Monoclinic Ge13C3 from first principles

Ge13C3 was modelled from Ge13Si3 (Cm; itself made from Ge by substitution) by replacing Si by C.

Method
The geometry is from PBEsol (GPAW, 550 eV cutoff) under symmetry constraints. Values from the machine-learned potential MACE-MPA-0 follow a separate relaxation.

Computing times, on virtual CPUs of a shared server
Method | k-points | One run
PBEsol (GPAW) | 5×5×5 | 2 min on 6 CPUs
MACE-MPA-0 | n/a | under 1 s on 1 CPU
One run is the wall time to compute the 16-atom cell from scratch, at fixed geometry with those k-points, plus any analysis of its bands, orbitals and charges, which differs between methods.

The density of states is a broadened average over interpolated bands, and can be 20% or more from the value at the Fermi level itself. The formation energy's elemental references include diamond-cubic C.

Structure
data_Ge13C3
_symmetry_space_group_name_H-M 'Cm'
_symmetry_Int_Tables_number 8
_cell_length_a 12.17
_cell_length_b 7.378
_cell_length_c 8.914
_cell_angle_alpha 90
_cell_angle_beta 132.85
_cell_angle_gamma 90
loop_
_atom_site_label
_atom_site_fract_x
_atom_site_fract_y
_atom_site_fract_z
C1 0.1906 0.2428 0.8208
C2 0.3699 0 0.6913
Ge1 0.8728 0 0.6892
Ge2 0.0718 0 0.6928
Ge3 0.3599 0.2262 0.8223
Ge4 0.5553 0 0.6966
Ge5 0.1131 0.2497 0.1582
Ge6 0.9576 0 0.3313
Ge7 0.288 0.2518 0.1145
Ge8 0.1819 0 0.3859
Ge9 0.4416 0 0.3332
Ge10 0.6461 0 0.3481

Properties
Formation energy (eV/atom): PBEsol gives 0.415, MACE-MPA-0 gives 0.363
Volume per atom (Å³): PBEsol gives 18.34, MACE-MPA-0 gives 18.44
Bulk modulus (GPa): MACE-MPA-0 gives 89
Density of states within 0.4 eV of E_F (states/eV per atom): PBEsol gives 0.14

It has no band gap in PBEsol. The tight-binding model GFN1-xTB disagrees on the volume per atom, giving 20.00 Å³.

Stability
At 0 K, MACE-MPA-0 finds no imaginary vibration at the zone centre. In PBEsol it is unstable against its elements.